Relaxed structures: Cd2SSe

One point defect at a time was put into Cd2SSe: S vacancy; Se vacancy; S-on-Se antisite. The perfect cell has 32 atoms. Its lattice was held, and the atoms relaxed.

Cd2SSe (P-4m2), relaxed in HSE06:
{"group": "P-4m2", "cell": {"a": 4.255, "c": 12.011}, "sites": [["Cd", "1a", 0, 0, 0], ["Cd", "1d", 0, 0, 0.5], ["Cd", "2f", 0.5, 0.5, 0.2376], ["S", "2g", 0, 0.5, 0.8814], ["Se", "2g", 0, 0.5, 0.3687]]}

Cd2SSe (P-4m2), relaxed in PBEsol:
{"group": "P-4m2", "cell": {"a": 4.213, "c": 11.882}, "sites": [["Cd", "1a", 0, 0, 0], ["Cd", "1d", 0, 0, 0.5], ["Cd", "2f", 0.5, 0.5, 0.2371], ["S", "2g", 0, 0.5, 0.8815], ["Se", "2g", 0, 0.5, 0.3686]]}

A neutral S vacancy in Cd2SSe (P-4m2), 32-atom cell, relaxed in HSE06:
31
Lattice="0 8.511 0 -8.511 0 0 4.2555 4.2555 12.0109" pbc="T T T"
Cd 0 8.475 0.012
Cd -4.255 3.776 0.258
S -6.273 8.451 1.271
S -2.237 8.451 1.271
S -6.399 4.254 1.438
S -2.111 4.254 1.438
Cd -6.377 2.018 2.794
Cd -2.133 2.018 2.794
Cd -6.331 6.444 2.856
Cd -2.179 6.444 2.856
Se -4.255 2.138 4.404
Se 0 2.103 4.373
Se 0 6.435 4.394
Se -4.255 6.469 4.526
Cd 0 4.277 5.942
Cd -4.255 4.255 6.016
Cd 0 8.53 6.045
Cd -4.255 8.634 6.148
Se -2.1 4.29 7.573
Se 2.101 4.29 7.573
Se -2.077 8.683 7.703
Se 2.078 8.683 7.703
Cd -2.147 6.449 9.118
Cd 2.147 6.449 9.118
Cd -1.835 10.82 9.375
Cd 1.835 10.82 9.375
S 0 6.279 10.526
S -4.255 10.669 10.519
S -4.255 6.383 10.583
Cd 0 12.294 11.506
Cd -4.255 8.553 11.927

A neutral S vacancy in Cd2SSe (P-4m2), 32-atom cell, relaxed in PBEsol:
31
Lattice="0 8.4251 0 -8.4251 0 0 4.2126 4.2126 11.8818" pbc="T T T"
Cd 0 8.375 0.003
Cd -4.212 3.729 0.252
S -6.194 8.358 1.234
S -2.23 8.358 1.234
S -6.34 4.222 1.418
S -2.085 4.222 1.418
Cd -6.308 1.998 2.74
Cd -2.117 1.998 2.74
Cd -6.257 6.383 2.828
Cd -2.168 6.383 2.828
Se -4.212 2.114 4.349
Se 0 2.072 4.308
Se 0 6.373 4.342
Se -4.212 6.412 4.503
Cd 0 4.225 5.868
Cd -4.212 4.201 5.962
Cd 0 8.441 5.985
Cd -4.212 8.565 6.108
Se -2.072 4.233 7.5
Se 2.073 4.233 7.5
Se -2.048 8.62 7.641
Se 2.048 8.62 7.641
Cd -2.128 6.386 9.015
Cd 2.128 6.386 9.015
Cd -1.758 10.722 9.322
Cd 1.758 10.722 9.322
S 0 6.193 10.409
S -4.212 10.562 10.374
S -4.212 6.314 10.472
Cd 0 12.152 11.369
Cd -4.212 8.478 11.783

A neutral S vacancy in Cd2SSe (P-4m2), 32-atom cell, relaxed in r2SCAN:
31
Lattice="0 8.5016 0 -8.5016 0 0 4.2508 4.2508 11.9831" pbc="T T T"
Cd 0 8.457 0.008
Cd -4.25 3.755 0.258
S -6.253 8.437 1.251
S -2.248 8.437 1.251
S -6.393 4.259 1.429
S -2.108 4.259 1.429
Cd -6.368 2.016 2.77
Cd -2.133 2.016 2.77
Cd -6.315 6.442 2.853
Cd -2.186 6.442 2.853
Se 0 2.094 4.35
Se -4.25 2.136 4.386
Se 0 6.43 4.38
Se -4.25 6.47 4.536
Cd 0 4.266 5.921
Cd -4.25 4.242 6.011
Cd 0 8.518 6.035
Cd -4.25 8.642 6.153
Se -2.093 4.275 7.562
Se 2.094 4.275 7.562
Se -2.069 8.69 7.701
Se 2.07 8.69 7.701
Cd -2.147 6.442 9.093
Cd 2.148 6.442 9.093
Cd -1.787 10.816 9.391
Cd 1.788 10.816 9.391
S 0 6.253 10.499
S -4.25 10.662 10.471
S -4.25 6.375 10.563
Cd 0 12.253 11.461
Cd -4.25 8.557 11.887

A neutral Se vacancy in Cd2SSe (P-4m2), 32-atom cell, relaxed in HSE06:
31
Lattice="0 8.511 0 -8.511 0 0 4.2555 4.2555 12.0109" pbc="T T T"
Cd -4.157 4.251 0.083
Cd -4.157 8.526 0.083
S -6.401 4.28 1.424
S -6.401 8.497 1.424
S -2.065 4.145 1.607
S -2.065 8.632 1.607
Cd -5.968 2.133 2.618
Cd -2.073 6.389 2.866
Cd -6.447 6.389 2.958
Cd -1.674 2.133 3.403
Se -4.258 6.389 4.438
Se -4.195 2.133 4.493
Se -0.038 6.389 4.548
Cd -0.203 3.858 5.738
Cd -0.203 8.919 5.738
Cd -4.355 4.287 6.062
Cd -4.355 8.49 6.062
Se 1.919 4.204 7.461
Se 1.919 8.573 7.461
Se -2.166 4.22 7.571
Se -2.166 8.558 7.571
Cd 1.995 6.389 9.011
Cd -2.12 6.389 9.118
Cd 2.101 10.644 9.122
Cd -2.153 10.644 9.225
S -4.338 6.389 10.478
S -0.019 6.389 10.621
S -4.317 10.644 10.625
S 0.017 10.644 10.666
Cd 4.182 4.315 12.009
Cd 4.182 8.463 12.009

A neutral Se vacancy in Cd2SSe (P-4m2), 32-atom cell, relaxed in PBEsol:
31
Lattice="0 8.4251 0 -8.4251 0 0 4.2126 4.2126 11.8818" pbc="T T T"
Cd -4.112 4.204 0.103
Cd -4.112 8.444 0.103
S -6.345 4.245 1.408
S -6.345 8.404 1.408
S -2.034 4.089 1.609
S -2.034 8.559 1.609
Cd -5.9 2.112 2.586
Cd -2.029 6.324 2.841
Cd -6.397 6.324 2.938
Cd -1.637 2.112 3.379
Se -4.135 2.112 4.448
Se -4.207 6.324 4.385
Se -0.038 6.324 4.54
Cd -0.216 3.756 5.633
Cd -0.216 8.893 5.633
Cd -4.318 4.248 6.006
Cd -4.318 8.4 6.006
Se 1.87 4.155 7.362
Se 1.87 8.494 7.362
Se -2.134 4.169 7.483
Se -2.134 8.479 7.483
Cd 1.963 6.324 8.897
Cd -2.085 6.324 9.012
Cd 2.081 10.537 9.021
Cd -2.122 10.537 9.141
S -4.298 6.324 10.339
S -0.017 6.324 10.515
S -4.276 10.537 10.513
S 0.026 10.537 10.569
Cd 4.137 4.28 11.871
Cd 4.137 8.368 11.871

A neutral Se vacancy in Cd2SSe (P-4m2), 32-atom cell, relaxed in r2SCAN:
31
Lattice="0 8.5016 0 -8.5016 0 0 4.2508 4.2508 11.9831" pbc="T T T"
Cd -4.148 4.244 0.099
Cd -4.148 8.519 0.099
S -6.402 4.278 1.42
S -6.402 8.485 1.42
S -2.056 4.126 1.62
S -2.056 8.637 1.62
Cd -5.945 2.131 2.605
Cd -2.058 6.382 2.86
Cd -6.454 6.382 2.959
Cd -1.643 2.131 3.42
Se -4.251 6.382 4.422
Se -4.178 2.131 4.484
Se -0.042 6.382 4.562
Cd -0.213 3.809 5.692
Cd -0.213 8.954 5.692
Cd -4.354 4.287 6.054
Cd -4.354 8.477 6.054
Se 1.897 4.195 7.43
Se 1.897 8.568 7.43
Se -2.157 4.209 7.549
Se -2.157 8.554 7.549
Cd 1.98 6.382 8.974
Cd -2.109 6.382 9.089
Cd 2.1 10.632 9.096
Cd -2.144 10.632 9.216
S -4.339 6.382 10.433
S -0.019 6.382 10.604
S -4.315 10.632 10.604
S 0.025 10.632 10.655
Cd 4.172 4.319 11.975
Cd 4.172 8.445 11.975

A neutral S-on-Se antisite in Cd2SSe (P-4m2), 32-atom cell, relaxed in HSE06:
32
Lattice="0 8.511 0 -8.511 0 0 4.2555 4.2555 12.0109" pbc="T T T"
Cd -4.255 0.015 0.027
Cd -4.255 4.241 0.027
S -6.396 4.239 1.444
S -2.115 4.239 1.444
S -6.396 8.527 1.444
S -2.115 8.527 1.444
Cd -6.439 2.128 2.91
Cd -2.072 2.128 2.91
Cd -6.388 6.383 2.852
Cd -2.123 6.383 2.852
Se -4.255 2.128 4.426
S 0 2.128 4.424
Se -4.255 6.383 4.429
Se 0 6.383 4.436
Cd 0 4.193 5.946
Cd 0 8.574 5.946
Cd -4.255 4.253 6.01
Cd -4.255 8.514 6.01
Se -2.109 4.242 7.563
Se 2.109 4.242 7.563
Se -2.109 8.525 7.563
Se 2.109 8.525 7.563
Cd -2.113 6.383 9.13
Cd 2.113 6.383 9.13
Cd -2.119 10.639 9.165
Cd 2.119 10.639 9.165
S -4.255 6.383 10.554
S 0 6.383 10.586
S -4.255 10.639 10.587
S 0 10.639 10.618
Cd -4.255 4.265 12.003
Cd -4.255 8.501 12.003

A neutral S-on-Se antisite in Cd2SSe (P-4m2), 32-atom cell, relaxed in PBEsol:
32
Lattice="0 8.4251 0 -8.4251 0 0 4.2126 4.2126 11.8818" pbc="T T T"
Cd -4.213 0.016 0.029
Cd -4.213 4.197 0.029
S -6.333 4.196 1.427
S -2.092 4.196 1.427
S -6.333 8.442 1.427
S -2.092 8.442 1.427
Cd -6.325 6.319 2.816
Cd -2.1 6.319 2.816
Cd -6.376 2.106 2.876
Cd -2.049 2.106 2.876
Se -4.213 2.106 4.375
S 0 2.106 4.374
Se -4.213 6.319 4.379
Se 0 6.319 4.389
Cd 0 4.147 5.879
Cd -4.213 4.21 5.947
Cd -4.213 8.428 5.947
Cd 0 8.49 5.879
Se -2.086 4.198 7.483
Se 2.086 4.198 7.483
Se -2.086 8.44 7.483
Se 2.086 8.44 7.483
Cd -2.09 6.319 9.034
Cd 2.09 6.319 9.034
Cd -2.097 10.531 9.073
Cd 2.097 10.531 9.073
S -4.213 6.319 10.438
S 0 6.319 10.474
S -4.213 10.531 10.475
S 0 10.531 10.509
Cd -4.213 4.224 11.873
Cd -4.213 8.414 11.873

A neutral S-on-Se antisite in Cd2SSe (P-4m2), 32-atom cell, relaxed in r2SCAN:
32
Lattice="0 8.5016 0 -8.5016 0 0 4.2508 4.2508 11.9831" pbc="T T T"
Cd -4.251 0.016 0.03
Cd -4.251 4.234 0.03
S -6.391 4.233 1.44
S -2.111 4.233 1.44
S -6.391 8.519 1.44
S -2.111 8.519 1.44
Cd -6.382 6.376 2.842
Cd -2.12 6.376 2.842
Cd -6.433 2.125 2.902
Cd -2.069 2.125 2.902
Se -4.251 2.125 4.413
S 0 2.125 4.413
Se -4.251 6.376 4.416
Se 0 6.376 4.425
Cd 0 4.188 5.931
Cd 0 8.565 5.931
Cd -4.251 4.248 5.997
Cd -4.251 8.504 5.997
Se -2.106 4.236 7.547
Se 2.106 4.236 7.547
Se -2.106 8.516 7.547
Se 2.106 8.516 7.547
Cd -2.109 6.376 9.109
Cd 2.109 6.376 9.109
Cd -2.115 10.627 9.149
Cd 2.115 10.627 9.149
S -4.251 6.376 10.527
S 0 6.376 10.563
S -4.251 10.627 10.563
S 0 10.627 10.599
Cd -4.251 4.262 11.973
Cd -4.251 8.49 11.973
